Trigonal AgCu4CoSn2 from first principles

AgCu4CoSn2 was modelled from AgCu4NiSn2 (R3m; itself made from Cu3Sn by substitution) by replacing Ni by Co.

Method
We optimised the atoms and lattice with plane-wave PBEsol in VASP, keeping the symmetry. For comparison we relaxed it with the machine-learned potential PET-OMat-S.

Computing times, on virtual CPUs of a shared server
Method | k-points | One run
PBEsol (VASP) | 10×10×10 | 2.6 min on 4 CPUs
r2SCAN (VASP) | 10×10×10 | 6.2 min on 8 CPUs
PET-OMat-S | n/a | under 1 s on 1 CPU
One run is the wall time to compute the 8-atom cell from scratch, at fixed geometry with those k-points, plus any analysis of its bands, orbitals and charges, which differs between methods.

A machine-learned potential finds that this structure, once disturbed, distorts and gains at least 45 meV per atom. The density of states is a broadened average over interpolated bands, and can be 20% or more from the value at the Fermi level itself. The properties listed below are for a state with no moment on Co.

Structure
The crystal is trigonal (R3m). Its primitive cell in JSON:
{"lattice_angstrom": [[4.3207, 0.0, 0.0], [-2.1604, -3.7419, 0.0], [0.0, 2.4946, -7.0798]], "species": ["Co", "Cu", "Cu", "Cu", "Cu", "Ag", "Sn", "Sn"], "fractional": [[0.13, 0.26, 0.3899], [0.2462, 0.4924, 0.7387], [0.8759, 0.7518, 0.6277], [0.7539, 0.5078, 0.2617], [0.3711, 0.7423, 0.1134], [0.6214, 0.2428, 0.8642], [0.0093, 0.0186, 0.0279], [0.4922, 0.9843, 0.4765]]}

Properties
Property | PBEsol | PET-OMat-S
Formation energy (eV/atom) | 0.079 | 0.101
Volume per atom (Å³) | 14.31 | 15.01
Bulk modulus (GPa) | n/a | 111
Density of states at E_F (states/eV per atom) | 0.47 | n/a

It has no band gap in PBEsol.

Stability
At 0 K, PET-OMat-S finds it unstable, with imaginary vibration in a supercell of 32 atoms (down to 40i cm⁻¹). In PBEsol it is unstable against its elements.